Relaxed structures: Mn6ZnGe

In Mn6ZnGe, every Ge atom was replaced by Si or Sn. Each began in the structure of Mn6ZnGe, and the atoms and the lattice relaxed within its symmetry.

Mn6ZnGe (P-6m2), spin-polarized, relaxed in PBEsol:
{"group": "P-6m2", "cell": {"a": 5.045, "c": 4.073}, "sites": [["Ge", "1d", "1/3", "2/3", 0.5], ["Mn", "3j", 0.5077, 0.0155, 0], ["Mn", "3k", 0.3422, 0.1711, 0.5], ["Zn", "1a", 0, 0, 0]]}

Mn6ZnSn (P-6m2), held on the lattice of Mn6ZnGe, spin-polarized, relaxed in PBEsol:
{"group": "P-6m2", "cell": {"a": 5.045, "c": 4.073}, "sites": [["Mn", "3j", 0.516, 0.0321, 0], ["Mn", "3k", 0.3405, 0.1702, 0.5], ["Sn", "1d", "1/3", "2/3", 0.5], ["Zn", "1a", 0, 0, 0]]}
